Tetragonal SrAuZnAs2 from first principles

This crystal was derived from SrPdZnAs2 (I-4m2) by replacing Pd by Au.

The geometry is from r2SCAN (VASP, 520 eV cutoff) under symmetry constraints. Values from PBEsol (GPAW) and the machine-learned potential PET-MAD-S 1.6 follow a separate relaxation.

Computing times, on virtual CPUs of a shared Intel Xeon server
Method | k-points | One run
r2SCAN (VASP) | 9×9×9 | not given
r2SCAN (GPAW) | 9×9×9 | 3.4 min on 6 CPUs
PBEsol (GPAW) | 9×9×9 | 3.9 min on 2 CPUs
MS2 (VASP) | 9×9×9 | not given
MS-B86bl (VASP) | 9×9×9 | not given
HSE06 (VASP) | 8×8×8 | not given
PET-MAD-S 1.6 | n/a | under 1 s on 1 CPU
One run is the wall time to compute the 5-atom cell from scratch, at fixed geometry with those k-points, plus any analysis of its bands, orbitals and charges, which differs between methods. HSE06 (VASP) takes its exact exchange from every second k-point along each axis.

A machine-learned potential finds that this structure, once disturbed, distorts and gains at least 33 meV per atom. The density of states is a broadened average over interpolated bands, and can be 20% or more from the value at the Fermi level itself.

The crystal is tetragonal (I-4m2). Its primitive cell in POSCAR format:
SrAuZnAs2
1.0
0 -4.133 0
-4.133 0 0
2.0665 -2.0665 -6.3912
Zn As Sr Au
1 2 1 1
Direct
0.75 0.75 0.5
0.3781 0.6219 0.2439
0.6219 0.3781 0.7561
0 0 0
0.25 0.25 0.5

Formation energy (eV/atom): r2SCAN gives −0.589, PBEsol gives −0.517, PET-MAD-S 1.6 gives −0.593
Volume per atom (Å³): r2SCAN gives 21.83, PBEsol gives 21.10, PET-MAD-S 1.6 gives 21.63
Density of states at E_F (states/eV per atom): r2SCAN gives 0.34, PBEsol gives 0.32

It has no band gap in r2SCAN, and the states at the Fermi level are mainly As p and Au d. It has none in HSE06 either.

At 0 K, PET-MAD-S 1.6 finds a vibration that is very soft or unstable.